Relaxed structures: KF

In KF, one F atom in 16 was replaced by Cl or Br. All runs used one cell of 32 atoms, in which the atoms and the lattice relaxed.

KF (Pm-3m), relaxed in PBEsol (GPAW):
{"group": "Pm-3m", "cell": {"a": 3.172}, "sites": [["F", "1b", 0.5, 0.5, 0.5], ["K", "1a", 0, 0, 0]]}

KF (Pm-3m), relaxed in TM (VASP):
{"group": "Pm-3m", "cell": {"a": 3.159}, "sites": [["F", "1b", 0.5, 0.5, 0.5], ["K", "1a", 0, 0, 0]]}

Cl substituting for F in KF (Pm-3m), 1 in 16, relaxed in HSE06 (VASP):
{"group": "Fm-3m", "cell": {"a": 13.108}, "sites": [["Cl", "4a", 0, 0, 0], ["F", "4b", 0, 0, 0.5], ["F", "8c", 0.25, 0.25, 0.25], ["F", "24d", 0, 0.25, 0.25], ["F", "24e", 0, 0, 0.2589], ["K", "32f", 0.1221, 0.1221, 0.3779], ["K", "32f", 0.1319, 0.1319, 0.1319]]}

Cl substituting for F in KF (Pm-3m), 1 in 16, relaxed in PBEsol (GPAW):
{"group": "Fm-3m", "cell": {"a": 12.891}, "sites": [["Cl", "4a", 0, 0, 0], ["F", "4b", 0, 0, 0.5], ["F", "8c", 0.25, 0.25, 0.25], ["F", "24d", 0, 0.25, 0.25], ["F", "24e", 0, 0, 0.258], ["K", "32f", 0.1223, 0.1223, 0.3777], ["K", "32f", 0.1318, 0.1318, 0.1318]]}

Cl substituting for F in KF (Pm-3m), 1 in 16, relaxed in r2SCAN (VASP):
{"group": "Fm-3m", "cell": {"a": 12.923}, "sites": [["Cl", "4a", 0, 0, 0], ["F", "4b", 0, 0, 0.5], ["F", "8c", 0.25, 0.25, 0.25], ["F", "24d", 0, 0.25, 0.25], ["F", "24e", 0, 0, 0.2576], ["K", "32f", 0.1225, 0.1225, 0.3775], ["K", "32f", 0.1318, 0.1318, 0.1318]]}

Br substituting for F in KF (Pm-3m), 1 in 16, relaxed in HSE06 (VASP):
{"group": "Fm-3m", "cell": {"a": 13.213}, "sites": [["Br", "4a", 0, 0, 0], ["F", "4b", 0, 0, 0.5], ["F", "8c", 0.25, 0.25, 0.25], ["F", "24d", 0, 0.25, 0.25], ["F", "24e", 0, 0, 0.2632], ["K", "32f", 0.1208, 0.1208, 0.3792], ["K", "32f", 0.1346, 0.1346, 0.1346]]}

Br substituting for F in KF (Pm-3m), 1 in 16, relaxed in PBEsol (GPAW):
{"group": "Fm-3m", "cell": {"a": 12.997}, "sites": [["Br", "4a", 0, 0, 0], ["F", "4b", 0, 0, 0.5], ["F", "8c", 0.25, 0.25, 0.25], ["F", "24d", 0, 0.25, 0.25], ["F", "24e", 0, 0, 0.2623], ["K", "32f", 0.121, 0.121, 0.379], ["K", "32f", 0.1345, 0.1345, 0.1345]]}

Br substituting for F in KF (Pm-3m), 1 in 16, relaxed in r2SCAN (VASP):
{"group": "Fm-3m", "cell": {"a": 13.027}, "sites": [["Br", "4a", 0, 0, 0], ["F", "4b", 0, 0, 0.5], ["F", "8c", 0.25, 0.25, 0.25], ["F", "24d", 0, 0.25, 0.25], ["F", "24e", 0, 0, 0.2614], ["K", "32f", 0.1214, 0.1214, 0.3786], ["K", "32f", 0.1345, 0.1345, 0.1345]]}

Br substituting for F in KF (Pm-3m), 1 in 16, relaxed in TM (VASP):
{"group": "Fm-3m", "cell": {"a": 12.93}, "sites": [["Br", "4a", 0, 0, 0], ["F", "4b", 0, 0, 0.5], ["F", "8c", 0.25, 0.25, 0.25], ["F", "24d", 0, 0.25, 0.25], ["F", "24e", 0, 0, 0.2593], ["K", "32f", 0.122, 0.122, 0.378], ["K", "32f", 0.134, 0.134, 0.134]]}
